Li4Au2InSn (R3m)

This crystal was derived from Li4Au2PbSn (R3m; itself made from Li2AuPb by substitution) by replacing Pb by In.

The geometry is from PBEsol (Quantum ESPRESSO, 60 Ry cutoff) under symmetry constraints. Values from the machine-learned potential MACE-MPA-0 and revPBE (GPAW) follow a separate relaxation.

Computing times, on virtual CPUs of a shared server
Method | k-points | One run
PBEsol (Quantum ESPRESSO) | 10×10×10 | 4 min on 8 CPUs
revPBE (GPAW) | 10×10×10 | not given
r2SCAN (VASP) | 10×10×10 | not given
MACE-MPA-0 | n/a | under 1 s on 1 CPU
One run is the wall time to compute the 8-atom cell from scratch, at fixed geometry with those k-points, plus any analysis of its bands, orbitals and charges, which differs between methods.

The density of states is a broadened average over interpolated bands, and can be 20% or more from the value at the Fermi level itself.

Trigonal, R3m (No. 160, hexagonal axes), with a = 4.543 Å, c = 22.266 Å
Li 3a (0, 0, 0.1250), 3a (0, 0, 0.7504), 3a (0, 0, 0.6250), 3a (0, 0, 0.2497)
Sn 3a (0, 0, 0.5000)
Au 3a (0, 0, 0.3753), 3a (0, 0, 0.8748)
In 3a (0, 0, 0.9998)

Property | Method and value
Formation energy (eV/atom) | PBEsol gives −0.524, MACE-MPA-0 gives −0.509, revPBE gives −0.497
Volume per atom (Å³) | PBEsol gives 16.59, MACE-MPA-0 gives 17.43, revPBE gives 17.98
Bulk modulus (GPa) | MACE-MPA-0 gives 55
Density of states at E_F (states/eV per atom) | PBEsol gives 0.28, revPBE gives 0.30

It has no band gap in PBEsol.

At 0 K, MACE-MPA-0 finds no imaginary vibration in a supercell of 64 atoms.